Triclinic Ba2Te2SeS from first principles

This crystal was derived from Ba2Se3S (P1) by replacing 66.7% of the Se by Te in an ordered pattern.

Structure relaxed by r2SCAN in our DFT code. Also run on that structure: the hybrid HSE06 (VASP). Relaxed separately: PBEsol (our DFT code).

Computing times, on virtual CPUs of a shared AMD EPYC server
Method | k-points | One run
r2SCAN (our DFT code) | 6×5×3 | 1.7 min on 1 CPU
r2SCAN (GPAW) | 6×5×3 | not given
PBEsol (our DFT code) | 6×5×3 | 79 s on 1 CPU
mBEEF (VASP) | 6×5×3 | not given
HSE06 (VASP) | 3×3×2 | not given
HISS (our DFT code) | 3×3×2 | 62 s on 1 CPU
One run is the wall time to compute the 6-atom cell from scratch, at fixed geometry with those k-points, plus any analysis of its bands, orbitals and charges, which differs between methods.

Spin-orbit coupling is left out of the properties listed below, though the crystal holds Te. The formation energy's elemental references include the S8 molecule. A review of the runs doubts the band gap from r2SCAN (our DFT code), PBEsol (our DFT code), mBEEF (VASP), HSE06 (VASP) and HISS (our DFT code), as the k-mesh, or the interpolation on it, may be too coarse.

Triclinic, P1 (No. 1), with a = 5.168 Å, b = 5.597 Å, c = 8.854 Å, α = 82.9°, β = 74.3°, γ = 63.6°
S (0.364, 0.972, 0.270)
Te (0.660, 0.963, 0.717), (0.833, 0.560, 0.224)
Se (0.591, 0.510, 0.776)
Ba (0.008, 0.024, 0.995), (0.260, 0.471, 0.490)

Band gap (eV): r2SCAN gives 0.66, HSE06 gives 1.10, PBEsol gives 0.21
Formation energy (eV/atom): r2SCAN gives −1.496, PBEsol gives −1.285
Volume per atom (Å³): r2SCAN gives 36.83, PBEsol gives 35.04
Bulk modulus (GPa): PBEsol gives 29
Shear modulus (GPa): PBEsol gives 8
Debye temperature from elasticity (K): PBEsol gives 129

In r2SCAN the gap is indirect; the valence edge is mainly Te p and Se p; the conduction edge is mainly Te p and Se p. AFQMC in our DFT code has no result, as its k-meshes sample the bands too unevenly. The machine-learned potential MACE-MPA-0 has no result, as it relaxes the crystal to another structure.

At 0 K, PBEsol finds no imaginary vibration at the zone centre. Its r2SCAN energy of mixing from Ba2Se3S and Ba2Te3S in the P1 structure is +14 meV/atom.